Relaxed structures: Ca4AlGa3O10

In Ca4AlGa3O10, every Ca atom was replaced by Zn, Sr or Ba. Each began in the structure of Ca4AlGa3O10, and the atoms and the lattice relaxed within its symmetry.

Ca4AlGa3O10 (Fmm2), relaxed in r2SCAN:
{"group": "Fmm2", "cell": {"a": 7.871, "b": 14.406, "c": 7.655}, "sites": [["Al", "4a", 0, 0, 0.6775], ["Ca", "16e", 0.2206, 0.1431, 0.9991], ["Ga", "4a", 0, 0, 0.3222], ["Ga", "8c", 0, 0.2485, 0.7492], ["O", "8b", 0.25, 0.25, 0.2491], ["O", "8c", 0, 0.1049, 0.7924], ["O", "8c", 0, 0.1083, 0.2031], ["O", "8c", 0, 0.2315, 0.4989], ["O", "8d", 0.1627, 0, 0.5093]]}

Ca4AlGa3O10 (Fmm2), relaxed in r2SCAN+rVV10:
{"group": "Fmm2", "cell": {"a": 7.836, "b": 14.39, "c": 7.632}, "sites": [["Al", "4a", 0, 0, 0.6781], ["Ca", "16e", 0.2214, 0.1432, 0.999], ["Ga", "4a", 0, 0, 0.3216], ["Ga", "8c", 0, 0.2485, 0.7492], ["O", "8b", 0.25, 0.25, 0.2491], ["O", "8c", 0, 0.105, 0.7928], ["O", "8c", 0, 0.1085, 0.2028], ["O", "8c", 0, 0.231, 0.4989], ["O", "8d", 0.1634, 0, 0.5093]]}

Zn4AlGa3O10 (Fmm2), unstable to distortion according to a learned potential, relaxed in PBEsol:
{"group": "Fmm2", "cell": {"a": 7.527, "b": 13.24, "c": 7.607}, "sites": [["Al", "4a", 0, 0, 0.3283], ["Ga", "4a", 0, 0, 0.6923], ["Ga", "8c", 0, 0.2484, 0.2494], ["O", "8b", 0.25, 0.25, 0.1989], ["O", "8c", 0, 0.1024, 0.1825], ["O", "8c", 0, 0.1111, 0.8354], ["O", "8c", 0, 0.1982, 0.4883], ["O", "8d", 0.1715, 0, 0.5018], ["Zn", "16e", 0.2131, 0.1371, 0.0167]]}

Zn4AlGa3O10 (Fmm2), unstable to distortion according to a learned potential, relaxed in r2SCAN+rVV10:
{"group": "Fmm2", "cell": {"a": 7.504, "b": 13.226, "c": 7.549}, "sites": [["Al", "4a", 0, 0, 0.3261], ["Ga", "4a", 0, 0, 0.6914], ["Ga", "8c", 0, 0.2487, 0.249], ["O", "8b", 0.25, 0.25, 0.2049], ["O", "8c", 0, 0.1029, 0.1826], ["O", "8c", 0, 0.1108, 0.8337], ["O", "8c", 0, 0.1999, 0.4898], ["O", "8d", 0.1713, 0, 0.5], ["Zn", "16e", 0.2137, 0.1377, 0.0156]]}

Sr4AlGa3O10 (Fmm2), relaxed in PBEsol:
{"group": "Fmm2", "cell": {"a": 7.962, "b": 15.398, "c": 7.723}, "sites": [["Al", "4a", 0, 0, 0.6748], ["Ga", "4a", 0, 0, 0.323], ["Ga", "8c", 0, 0.2486, 0.7494], ["O", "8b", 0.25, 0.25, 0.2489], ["O", "8c", 0, 0.1041, 0.7747], ["O", "8c", 0, 0.1078, 0.2224], ["O", "8c", 0, 0.2408, 0.4993], ["O", "8d", 0.1612, 0, 0.5088], ["Sr", "16e", 0.2317, 0.1417, 0.9988]]}

Sr4AlGa3O10 (Fmm2), relaxed in r2SCAN+rVV10:
{"group": "Fmm2", "cell": {"a": 7.902, "b": 15.545, "c": 7.688}, "sites": [["Al", "4a", 0, 0, 0.6748], ["Ga", "4a", 0, 0, 0.3225], ["Ga", "8c", 0, 0.2489, 0.7493], ["O", "8b", 0.25, 0.25, 0.2488], ["O", "8c", 0, 0.1035, 0.7713], ["O", "8c", 0, 0.1077, 0.2269], ["O", "8c", 0, 0.2423, 0.4993], ["O", "8d", 0.1619, 0, 0.5086], ["Sr", "16e", 0.2338, 0.1414, 0.9986]]}

Ba4AlGa3O10 (Fmm2), unstable to distortion according to a learned potential, relaxed in PBEsol:
{"group": "Fmm2", "cell": {"a": 8.106, "b": 16.718, "c": 7.797}, "sites": [["Al", "4a", 0, 0, 0.6719], ["Ba", "16e", 0.2382, 0.1379, 0.9978], ["Ga", "4a", 0, 0, 0.325], ["Ga", "8c", 0, 0.2479, 0.2494], ["O", "8b", 0.25, 0.25, 0.2484], ["O", "8c", 0, 0.0977, 0.7635], ["O", "8c", 0, 0.1041, 0.2382], ["O", "8c", 0, 0.2457, 0.4995], ["O", "8d", 0.1582, 0, 0.5069]]}

Ba4AlGa3O10 (Fmm2), unstable to distortion according to a learned potential, relaxed in r2SCAN+rVV10:
{"group": "Fmm2", "cell": {"a": 8.05, "b": 16.988, "c": 7.764}, "sites": [["Al", "4a", 0, 0, 0.6715], ["Ba", "16e", 0.239, 0.137, 0.9979], ["Ga", "4a", 0, 0, 0.3241], ["Ga", "8c", 0, 0.2474, 0.2494], ["O", "8b", 0.25, 0.25, 0.2486], ["O", "8c", 0, 0.0958, 0.7617], ["O", "8c", 0, 0.1028, 0.2407], ["O", "8c", 0, 0.2463, 0.4995], ["O", "8d", 0.1588, 0, 0.5063]]}

Sr4AlGa3O10 (Fmm2), held on the lattice of Ca4AlGa3O10, relaxed in r2SCAN:
{"group": "Fmm2", "cell": {"a": 7.871, "b": 14.406, "c": 7.655}, "sites": [["Al", "4a", 0, 0, 0.6764], ["Ga", "4a", 0, 0, 0.3249], ["Ga", "8c", 0, 0.2485, 0.7488], ["O", "8b", 0.25, 0.25, 0.248], ["O", "8c", 0, 0.1058, 0.7815], ["O", "8c", 0, 0.1093, 0.2157], ["O", "8c", 0, 0.2344, 0.4987], ["O", "8d", 0.158, 0, 0.5108], ["Sr", "16e", 0.2276, 0.1427, 0.9979]]}

Sr4AlGa3O10 (Fmm2), held on the lattice of Ca4AlGa3O10, relaxed in PBEsol:
{"group": "Fmm2", "cell": {"a": 7.884, "b": 14.317, "c": 7.661}, "sites": [["Al", "4a", 0, 0, 0.677], ["Ga", "4a", 0, 0, 0.3249], ["Ga", "8c", 0, 0.2485, 0.7488], ["O", "8b", 0.25, 0.25, 0.248], ["O", "8c", 0, 0.106, 0.7848], ["O", "8c", 0, 0.1093, 0.2119], ["O", "8c", 0, 0.2327, 0.4987], ["O", "8d", 0.1584, 0, 0.5109], ["Sr", "16e", 0.2266, 0.143, 0.998]]}

Sr4AlGa3O10 (Fmm2), held on the lattice of Ca4AlGa3O10, relaxed in r2SCAN+rVV10:
{"group": "Fmm2", "cell": {"a": 7.836, "b": 14.389, "c": 7.632}, "sites": [["Al", "4a", 0, 0, 0.677], ["Ga", "4a", 0, 0, 0.3245], ["Ga", "8c", 0, 0.2485, 0.7487], ["O", "8b", 0.25, 0.25, 0.248], ["O", "8c", 0, 0.106, 0.7816], ["O", "8c", 0, 0.1094, 0.2156], ["O", "8c", 0, 0.2343, 0.4987], ["O", "8d", 0.1586, 0, 0.5109], ["Sr", "16e", 0.2281, 0.1428, 0.9979]]}
